Relaxed structures: Au2AlSn

Films of Au2AlSn with (11-20) faces were cut to different thicknesses. Each has the bulk's composition, and bare surfaces. The in-plane lattice was held at the bulk's, and all atoms relaxed.

Au2AlSn (P-6m2), relaxed in PBEsol (Quantum ESPRESSO):
{"group": "P-6m2", "cell": {"a": 4.1, "c": 5.569}, "sites": [["Al", "1b", 0, 0, 0.5], ["Au", "2h", "1/3", "2/3", 0.2607], ["Sn", "1e", "2/3", "1/3", 0]]}

The (11-20) surface of Au2AlSn (P-6m2), 4.1 Å film, relaxed in PBEsol (Quantum ESPRESSO):
8
Lattice="5.5723 0 0 0 7.0998 0 0 0 15.0499" pbc="T T F"
Sn 0 4.142 5.692
Al 2.786 4.142 6.512
Au 1.352 2.367 7.525
Au 4.221 2.367 7.525
Au 1.352 5.916 7.525
Au 4.221 5.916 7.525
Al 2.786 0.592 8.538
Sn 0 0.592 9.358

The (11-20) surface of Au2AlSn (P-6m2), 6.1 Å film, relaxed in PBEsol (Quantum ESPRESSO):
12
Lattice="5.5723 0 0 0 7.0998 0 0 0 17.0997" pbc="T T F"
Sn 0 3.503 6.279
Au 1.423 5.883 6.653
Au 4.149 5.883 6.653
Al 2.786 0.988 6.902
Sn 0 0.181 8.55
Au 1.419 2.575 8.55
Au 4.153 2.575 8.55
Al 2.786 4.752 8.55
Al 2.786 0.988 10.197
Au 1.423 5.883 10.446
Au 4.149 5.883 10.446
Sn 0 3.503 10.821

The (11-20) surface of Au2AlSn (P-6m2), 8.2 Å film, relaxed in PBEsol (Quantum ESPRESSO):
16
Lattice="5.5723 0 0 0 7.0998 0 0 0 19.1496" pbc="T T F"
Sn 0 3.452 6.179
Au 1.418 5.776 6.687
Au 4.154 5.776 6.687
Al 2.786 0.864 7.098
Sn 0 0.169 8.539
Au 1.424 2.589 8.497
Au 4.148 2.589 8.497
Al 2.786 4.816 8.666
Al 2.786 1.266 10.483
Sn 0 3.719 10.61
Au 1.424 6.139 10.653
Au 4.148 6.139 10.653
Al 2.786 4.414 12.052
Au 1.418 2.226 12.462
Au 4.154 2.226 12.462
Sn 0 7.002 12.97
